Relaxed structures: PdNiCu

One point defect at a time was put into PdNiCu: Cu-on-Ni antisite; Cu vacancy. The perfect cell has 27 atoms. Its lattice was held, and the atoms relaxed.

PdNiCu (I4mm), spin-polarized, relaxed in PBEsol:
{"group": "I4mm", "cell": {"a": 2.651, "c": 10.384}, "sites": [["Cu", "2a", 0, 0, 0.3467], ["Ni", "2a", 0, 0, 0.9999], ["Pd", "2a", 0, 0, 0.6705]]}

A neutral Cu-on-Ni antisite in PdNiCu (I4mm), 27-atom cell, spin-polarized, relaxed in PBEsol:
{"group": "I4mm", "cell": {"a": 7.954, "c": 10.384}, "sites": [["Cu", "2a", 0, 0, 0.0044], ["Cu", "2a", 0, 0, 0.6558], ["Cu", "8c", 0.1697, 0.1697, 0.1519], ["Cu", "8d", 0, 0.3304, 0.6543], ["Ni", "8c", 0.1643, 0.1643, 0.4986], ["Ni", "8d", 0, 0.3382, 0.0007], ["Pd", "2a", 0, 0, 0.3241], ["Pd", "8c", 0.1668, 0.1668, 0.8321], ["Pd", "8d", 0, 0.3332, 0.3278]]}

A neutral Cu vacancy in PdNiCu (I4mm), 27-atom cell, spin-polarized, relaxed in PBEsol:
{"group": "I4mm", "cell": {"a": 7.954, "c": 10.384}, "sites": [["Cu", "8c", 0.1673, 0.1673, 0.1531], ["Cu", "8d", 0, 0.336, 0.6533], ["Ni", "2a", 0, 0, 0.9986], ["Ni", "8c", 0.1626, 0.1626, 0.5034], ["Ni", "8d", 0, 0.3312, 0.9991], ["Pd", "2a", 0, 0, 0.3294], ["Pd", "8c", 0.1655, 0.1655, 0.8263], ["Pd", "8d", 0, 0.3325, 0.3311]]}
